Pt2CuAl6 (P-3m1)

The starting structure is that of PtAl2 (Fm-3m), with 1/3 of the Pt replaced by Cu in one ordered arrangement.

Method
PBE: plane-wave DFT (GPAW), gave the structure
PET-MAD-S 1.6: machine-learned potential, relaxed for itself

Computing times, on virtual CPUs of a shared server
Method | k-points | One run
PBE (GPAW) | 9×9×3 | 2.1 min on 2 CPUs
PET-MAD-S 1.6 | n/a | under 1 s on 1 CPU
One run is the wall time to compute the 9-atom cell from scratch, at fixed geometry with those k-points, plus any analysis of its bands, orbitals and charges, which differs between methods.

The density of states is a broadened average over interpolated bands, and can be 20% or more from the value at the Fermi level itself. PBE: This metal's shear constants change too much with the k-mesh or smearing to give.

Properties
Property | Method and value
Formation energy (eV/atom) | PBE gives −0.635, PET-MAD-S 1.6 gives −0.703
Volume per atom (Å³) | PBE gives 17.16, PET-MAD-S 1.6 gives 16.84
Bulk modulus (GPa) | PBE gives 114, PET-MAD-S 1.6 gives 114
Density of states at E_F (states/eV per atom) | PBE gives 0.34
Highest phonon at Γ (cm⁻¹) | PBE gives 290, PET-MAD-S 1.6 gives 291

It has no band gap in PBE. The force field EAM has no result, as it relaxes the parent to another structure.

Stability
At 0 K, PBE finds no imaginary vibration at the zone centre.

Structure
data_Pt2CuAl6
_symmetry_space_group_name_H-M 'P-3m1'
_symmetry_Int_Tables_number 164
_cell_length_a 4.146
_cell_length_b 4.146
_cell_length_c 10.371
_cell_angle_alpha 90
_cell_angle_beta 90
_cell_angle_gamma 120
loop_
_atom_site_label
_atom_site_fract_x
_atom_site_fract_y
_atom_site_fract_z
Al1 0.6667 0.3333 0.4215
Al2 0 0 0.2438
Al3 0.3333 0.6667 0.0796
Cu1 0 0 0
Pt1 0.3333 0.6667 0.3291